Relaxed structures: Pb3ZrTi2O9

One point defect at a time was put into Pb3ZrTi2O9: O vacancy (site 1 of 6); O vacancy (site 4 of 6); Ti vacancy (site 2 of 2). The perfect cell has 30 atoms. Its lattice was held, and the atoms relaxed.

A neutral O vacancy (site 1 of 6) in Pb3ZrTi2O9 (P4mm), 30-atom cell, relaxed in PBE (VASP):
29
Lattice="-3.9238 3.9238 0 -3.9238 -3.9238 0 3.9238 0 13.996" pbc="T T T"
Pb -3.924 -3.722 0.538
Pb -3.924 -0.202 0.538
O -5.886 0 2.152
O -1.962 0 2.152
O -3.924 1.962 2.273
Zr -1.939 -1.962 2.763
Zr -1.984 1.962 2.763
O -2.144 -1.962 4.669
O -1.78 1.962 4.669
Pb -3.924 -0.072 5.517
Pb 0 0.072 5.517
O 0 -1.962 7.09
O -1.962 0 7.061
O 1.962 0 7.061
O 0 1.962 7.052
Ti -1.936 -1.962 7.511
Ti -1.987 1.962 7.511
O -1.961 -1.962 9.256
O -1.963 1.962 9.256
Pb -3.924 -0.001 10.012
Pb 0 0.001 10.012
O 0 -1.962 11.543
O -1.962 0 11.561
O 1.962 0 11.561
O 0 1.962 11.577
Ti -1.965 -1.962 12.006
Ti -1.959 1.962 12.006
O -1.891 -1.962 13.758
O 1.891 -1.962 13.758

A neutral O vacancy (site 4 of 6) in Pb3ZrTi2O9 (P4mm), 30-atom cell, relaxed in PBE (VASP):
29
Lattice="-3.9238 3.9238 0 -3.9238 -3.9238 0 3.9238 0 13.996" pbc="T T T"
Pb -3.924 0 0.512
Pb 0 0 0.512
O -3.928 -1.962 2.118
O -5.886 -0.004 2.118
O -1.962 0.004 2.118
O -3.919 1.962 2.118
Zr -1.962 -1.962 2.761
Zr -1.962 1.962 2.784
O -1.962 -1.962 4.699
O -1.962 1.962 4.739
Pb -3.924 0 5.534
Pb 0 0 5.534
O -0.013 -1.962 7.12
O -1.962 -0.013 7.12
O 1.962 0.013 7.12
O 0.013 1.962 7.12
Ti -1.962 -1.962 7.418
Ti -1.962 1.962 7.528
O -1.962 1.962 9.274
Pb -3.924 0 9.964
Pb 0 0 9.964
O -0.004 -1.962 11.57
O -1.962 -0.004 11.57
O 1.962 0.004 11.57
O 0.004 1.962 11.57
Ti -1.962 -1.962 12.031
Ti -1.962 1.962 11.997
O -1.962 -1.962 13.785
O -1.962 1.962 13.753

A neutral Ti vacancy (site 2 of 2) in Pb3ZrTi2O9 (P4mm), 30-atom cell, relaxed in PBE (VASP):
29
Lattice="-3.9238 3.9238 0 -3.9238 -3.9238 0 3.9238 0 13.996" pbc="T T T"
Pb -0.151 -0.03 0.248
O -5.4 -2.02 0.338
Pb -4.415 -0.187 0.423
O -3.987 1.508 1.661
O -6.251 0.032 1.958
O -1.356 -0.099 2.385
Zr -1.997 1.823 2.545
O -3.945 -1.419 2.643
Zr -2.033 -1.995 2.76
O -2.441 1.8 4.459
O -1.815 -2.259 4.683
Pb 0.021 -0.462 5.378
Pb -3.95 -0.209 5.36
O -2.039 -0.29 6.938
O -0.054 1.651 6.865
O -2.005 3.567 6.989
O -3.995 1.65 7.139
Ti -2.019 -2.363 7.315
Ti -1.82 1.516 7.469
O -2.287 -2.416 9.091
O -1.497 1.278 9.235
Pb -4.095 0.485 9.913
Pb 0.186 0.737 10.664
O 0.369 -1.49 11.062
O -0.162 2.653 11.492
O 2.058 0.419 11.688
Ti 1.898 -1.447 12.14
O -1.349 0.668 12.532
O 1.403 -1.196 13.927
